Tetragonal K3TaNb2O9 from first principles

The starting structure is that of KNbO3 (Pm-3m), with 1/3 of the Nb replaced by Ta in one ordered arrangement.

PBEsol: plane-wave DFT (VASP), gave the structure
HSE06@PBE: hybrid DFT (GPAW), at the PBEsol geometry
SevenNet-0: machine-learned potential, relaxed for itself

Computing times, on virtual CPUs of a shared server
Method | k-points | One run
PBEsol (VASP) | 7×7×2 | not given
r2SCAN (VASP) | 7×7×2 | not given
HSE06@PBE (GPAW) | 4×4×1 | 4.1 min on 4 CPUs
SevenNet-0 | n/a | under 1 s on 1 CPU
One run is the wall time to compute the 15-atom cell from scratch, at fixed geometry with those k-points, plus any analysis of its bands, orbitals and charges, which differs between methods.

A machine-learned potential finds that this structure, once disturbed, distorts and gains at least 6 meV per atom.

{"space_group": "P4/mmm (No. 123)", "abc_angstrom": [3.987, 3.987, 11.962], "angles": [90, 90, 90], "sites": [["O", "2f", 0, 0.5, 0], ["O", "2h", 0.5, 0.5, 0.1669], ["O", "4i", 0, 0.5, 0.3336], ["O", "1d", 0.5, 0.5, 0.5], ["K", "2g", 0, 0, 0.1676], ["K", "1b", 0, 0, 0.5], ["Nb", "2h", 0.5, 0.5, 0.3335], ["Ta", "1c", 0.5, 0.5, 0]]}

Ta has 6 O at 1.99 to 2.00 Å; Nb has 6 O at 1.99 Å.

Property | PBEsol | HSE06@PBE | SevenNet-0
Band gap (eV) | 1.54 | 3.44 | n/a
Formation energy (eV/atom) | −2.681 | n/a | −2.547
Volume per atom (Å³) | 12.68 | n/a | 13.27
Harmonic-mean electron mass (m_e) | 0.387 | n/a | n/a
Highest TO phonon at Γ (cm⁻¹) | 818 | n/a | 779

In PBEsol the gap is indirect; the valence edge is mainly O p; the conduction edge is mainly Nb d.

At 0 K, PBEsol finds it unstable, with imaginary vibration at the zone centre (down to 179i cm⁻¹).